Relaxed structures: AgInS2

Biaxial strain was applied to AgInS2 in the (110) plane. Positive strain is tensile. The atoms and the rest of the lattice relaxed, so that the only stress is the imposed one.

AgInS2 (I-42d), +1% biaxial strain in the (110) plane, relaxed in PBEsol (GPAW):
{"group": "Fdd2", "cell": {"a": 8.115, "b": 8.285, "c": 11.44}, "sites": [["Ag", "8a", 0, 0, 0.002], ["In", "8a", 0, 0, 0.5006], ["S", "16b", 0.0021, 0.247, 0.6237]]}

AgInS2 (I-42d), +2% biaxial strain in the (110) plane, relaxed in PBEsol (GPAW):
{"group": "Fdd2", "cell": {"a": 8.029, "b": 8.367, "c": 11.554}, "sites": [["Ag", "8a", 0, 0, 0.004], ["In", "8a", 0, 0, 0.501], ["S", "16b", 0.0017, 0.2463, 0.6225]]}

AgInS2 (I-42d), +3% biaxial strain in the (110) plane, relaxed in PBEsol (GPAW):
{"group": "Fdd2", "cell": {"a": 7.945, "b": 8.449, "c": 11.667}, "sites": [["Ag", "8a", 0, 0, 0.0058], ["In", "8a", 0, 0, 0.5015], ["S", "16b", 0.0013, 0.2457, 0.6214]]}

AgInS2 (I-42d), +3% biaxial strain in the (110) plane, other dimensions held, relaxed in PBEsol (GPAW):
{"group": "Fdd2", "cell": {"a": 8.203, "b": 8.449, "c": 11.667}, "sites": [["Ag", "8a", 0, 0, 0.002], ["In", "8a", 0, 0, 0.501], ["S", "16b", 0.0034, 0.2456, 0.6235]]}
